Relaxed structures: Be2Mn

Biaxial strain was applied to Be2Mn in the (0001) plane. Positive strain is tensile. The atoms and the rest of the lattice relaxed, so that the only stress is the imposed one.

Be2Mn (P63/mmc), -0.8% biaxial strain in the (0001) plane, relaxed in PBEsol (GPAW):
{"group": "P6_3/mmc", "cell": {"a": 4.093, "c": 6.741}, "sites": [["Be", "2a", 0, 0, 0], ["Be", "6h", 0.1701, 0.3403, 0.75], ["Mn", "4f", "1/3", "2/3", 0.0603]]}

Be2Mn (P63/mmc), +0.8% biaxial strain in the (0001) plane, relaxed in PBEsol (GPAW):
{"group": "P6_3/mmc", "cell": {"a": 4.159, "c": 6.697}, "sites": [["Be", "2a", 0, 0, 0], ["Be", "6h", 0.1707, 0.3414, 0.75], ["Mn", "4f", "1/3", "2/3", 0.0612]]}

Be2Mn (P63/mmc), +1.6% biaxial strain in the (0001) plane, relaxed in PBEsol (GPAW):
{"group": "P6_3/mmc", "cell": {"a": 4.192, "c": 6.674}, "sites": [["Be", "2a", 0, 0, 0], ["Be", "6h", 0.171, 0.342, 0.75], ["Mn", "4f", "1/3", "2/3", 0.0617]]}

Be2Mn (P63/mmc), +1.6% biaxial strain in the (0001) plane, other dimensions held, relaxed in PBEsol (GPAW):
{"group": "P6_3/mmc", "cell": {"a": 4.192, "c": 6.719}, "sites": [["Be", "2a", 0, 0, 0], ["Be", "6h", 0.1709, 0.3417, 0.75], ["Mn", "4f", "1/3", "2/3", 0.0613]]}
